Relaxed structures: Rh2O3

One point defect at a time was put into Rh2O3: Rh vacancy; H interstitial. The perfect cell has 40 atoms. Its lattice was held, and the atoms relaxed.

A neutral Rh vacancy in Rh2O3 (R-3c), 40-atom cell, relaxed in PBE (Quantum ESPRESSO):
{"group": "R3", "cell": {"a": 10.368, "c": 14.042}, "sites": [["O", "9b", 0.0014, 0.1507, 0.2504], ["O", "9b", 0.0017, 0.347, 0.7517], ["O", "9b", 0.0161, 0.1806, 0.5844], ["O", "9b", 0.0174, 0.6779, 0.5812], ["O", "9b", 0.0185, 0.8356, 0.0822], ["O", "9b", 0.1608, 0.1579, 0.7436], ["O", "9b", 0.1638, 0.6814, 0.0838], ["O", "9b", 0.1647, 0.4799, 0.587], ["Rh", "3a", 0, 0, 0.1507], ["Rh", "3a", 0, 0, 0.3501], ["Rh", "3a", 0, 0, 0.664], ["Rh", "9b", 0.1623, 0.3335, 0.9835], ["Rh", "9b", 0.1648, 0.8306, 0.6801], ["Rh", "9b", 0.1657, 0.832, 0.1822], ["Rh", "9b", 0.1721, 0.345, 0.4852]]}

A neutral H interstitial in Rh2O3 (R-3c), 40-atom cell, spin-polarized, relaxed in PBE (Quantum ESPRESSO):
41
Lattice="-4.6808 0 5.9859 4.6808 -5.184 2.993 4.6808 5.184 2.993" pbc="T T T"
O 1.216 0.781 1.671
O 1.223 -1.531 3.024
Rh -0.176 0.011 3.023
Rh 2.618 -0.001 3.015
O 3.539 -3.357 3.193
O 3.621 1.794 3.191
O 1.23 0.773 4.371
Rh 2.15 -2.577 4.523
Rh 4.945 -2.589 4.525
O 3.558 -1.035 4.518
Rh 2.231 2.565 4.487
Rh 4.993 2.608 4.522
O 3.576 4.156 4.509
O -1.128 -0.781 4.652
O 5.895 0.784 4.696
O 0.827 3.313 5.81
O 3.54 -3.365 5.872
O 3.581 1.828 5.863
O 5.914 -1.567 6.014
Rh -2.535 -0.01 5.998
Rh 0.254 0.001 6.019
Rh 4.495 0.018 6
Rh 7.282 0.01 6.029
O -1.164 1.548 6.034
O 1.193 -1.807 6.168
O -1.14 -0.775 7.355
O 5.854 0.813 7.366
O 1.187 -4.139 7.52
Rh -0.203 -2.57 7.544
Rh 2.573 -2.58 7.514
O 1.198 1.047 7.507
Rh -0.188 2.586 7.536
Rh 2.645 2.567 7.494
O 3.478 -0.713 7.634
H 4.751 -2.119 8.188
O 1.229 3.363 8.828
O 1.201 -1.796 8.869
Rh 2.107 0.024 9.031
Rh 4.85 0.082 8.99
O 3.518 1.597 9.094
O 3.526 -0.771 10.366
